Relaxed structures: CaTaNbO6

In CaTaNbO6, every Nb atom was replaced by V, Sb or Bi. Each began in the structure of CaTaNbO6, and the atoms and the lattice relaxed within its symmetry.

CaTaNbO6 (F-43m), unstable to distortion according to a learned potential, relaxed in PBE (SIESTA):
{"group": "F-43m", "cell": {"a": 7.928}, "sites": [["Ca", "4b", 0, 0, 0.5], ["Nb", "4d", 0.25, 0.25, 0.75], ["O", "24g", 0.0002, 0.25, 0.25], ["Ta", "4c", 0.25, 0.25, 0.25]]}

CaTaVO6 (F-43m), unstable to distortion according to a learned potential, relaxed in PBE (SIESTA):
{"group": "F-43m", "cell": {"a": 7.699}, "sites": [["Ca", "4b", 0, 0, 0.5], ["O", "24g", 0.0067, 0.25, 0.75], ["Ta", "4c", 0.25, 0.25, 0.25], ["V", "4d", 0.25, 0.25, 0.75]]}

CaTaSbO6 (F-43m), unstable to distortion according to a learned potential, relaxed in PBE (SIESTA):
{"group": "F-43m", "cell": {"a": 7.939}, "sites": [["Ca", "4b", 0, 0, 0.5], ["O", "24g", 0.0018, 0.25, 0.25], ["Sb", "4d", 0.25, 0.25, 0.75], ["Ta", "4c", 0.25, 0.25, 0.25]]}

CaTaBiO6 (F-43m), unstable to distortion according to a learned potential, relaxed in PBE (SIESTA):
{"group": "F-43m", "cell": {"a": 8.161}, "sites": [["Bi", "4d", 0.25, 0.25, 0.75], ["Ca", "4b", 0, 0, 0.5], ["O", "24g", 0.0087, 0.25, 0.25], ["Ta", "4c", 0.25, 0.25, 0.25]]}

CaTaBiO6 (F-43m), held on the lattice of CaTaNbO6, relaxed in PBEsol (ABINIT):
{"group": "F-43m", "cell": {"a": 7.846}, "sites": [["Bi", "4d", 0.25, 0.25, 0.75], ["Ca", "4b", 0, 0, 0.5], ["O", "24g", 0.006, 0.25, 0.25], ["Ta", "4c", 0.25, 0.25, 0.25]]}

CaTaBiO6 (F-43m), held on the lattice of CaTaNbO6, relaxed in PBE (SIESTA):
{"group": "F-43m", "cell": {"a": 7.928}, "sites": [["Bi", "4d", 0.25, 0.25, 0.75], ["Ca", "4b", 0, 0, 0.5], ["O", "24g", 0.0072, 0.25, 0.25], ["Ta", "4c", 0.25, 0.25, 0.25]]}
